Relaxed structures: InBNP

Films of InBNP with (11-20) faces were cut to different thicknesses. Each has the bulk's composition, and bare surfaces. Indices refer to the conventional cell of the ordered crystal (P3m1). The in-plane lattice was held at the bulk's, and all atoms relaxed.

The (11-20) surface of InBNP (P3m1), 5.1 Å film, relaxed in PBE:
12
Lattice="5.726 0 0 0 5.8457 0 0 0 16.375" pbc="T T F"
P 5.345 4.917 6.401
In 2.765 4.749 6.461
N 1.667 2.935 6.568
B 0.318 3.12 6.84
In 2.662 1.871 8.188
P 5.199 1.884 8.188
B 0.244 5.796 8.188
N 1.768 5.772 8.188
B 0.318 3.12 9.535
N 1.667 2.935 9.807
In 2.765 4.749 9.914
P 5.345 4.917 9.974

The (11-20) surface of InBNP (P3m1), 6.8 Å film, relaxed in PBE:
16
Lattice="5.726 0 0 0 5.8457 0 0 0 18.0626" pbc="T T F"
In 2.75 4.779 6.441
P 5.335 4.906 6.411
N 1.668 2.959 6.6
B 0.318 3.128 6.891
In 2.697 1.884 8.139
P 5.235 1.915 8.234
B 0.259 5.823 8.154
N 1.78 5.783 8.154
P 5.235 4.838 9.829
B 0.259 2.9 9.908
N 1.78 2.86 9.908
In 2.697 4.807 9.924
B 0.318 0.205 11.172
N 1.668 0.036 11.462
In 2.75 1.856 11.621
P 5.335 1.983 11.652

The (11-20) surface of InBNP (P3m1), 8.4 Å film, relaxed in PBE:
20
Lattice="5.726 0 0 0 5.8457 0 0 0 19.7501" pbc="T T F"
In 2.72 4.802 6.408
P 5.326 4.913 6.451
N 1.668 2.96 6.574
B 0.323 3.129 6.884
In 2.702 1.901 8.117
P 5.236 1.914 8.224
B 0.26 5.825 8.193
N 1.787 5.797 8.159
B 0.271 2.907 9.875
N 1.793 2.864 9.875
In 2.721 4.824 9.875
P 5.273 4.865 9.875
P 5.236 1.914 11.526
In 2.702 1.901 11.633
B 0.26 5.825 11.557
N 1.787 5.797 11.591
B 0.323 3.129 12.866
N 1.668 2.96 13.177
In 2.72 4.802 13.342
P 5.326 4.913 13.299

The (11-20) surface of InBNP (P3m1), 10.1 Å film, relaxed in PBE:
24
Lattice="5.726 0 0 0 5.8457 0 0 0 21.4376" pbc="T T F"
In 2.699 4.812 6.387
P 5.315 4.913 6.462
N 1.657 2.962 6.577
B 0.315 3.131 6.899
In 2.705 1.906 8.106
N 1.788 5.805 8.149
P 5.236 1.918 8.247
B 0.262 5.834 8.196
B 0.276 2.911 9.909
N 1.804 2.875 9.876
In 2.73 4.835 9.855
P 5.277 4.864 9.874
B 0.276 5.834 11.528
In 2.73 1.912 11.582
P 5.277 1.941 11.564
N 1.804 5.798 11.562
B 0.262 2.911 13.241
P 5.236 4.841 13.19
N 1.788 2.882 13.289
In 2.705 4.829 13.331
B 0.315 0.208 14.538
N 1.657 0.039 14.86
P 5.315 1.99 14.976
In 2.699 1.889 15.05
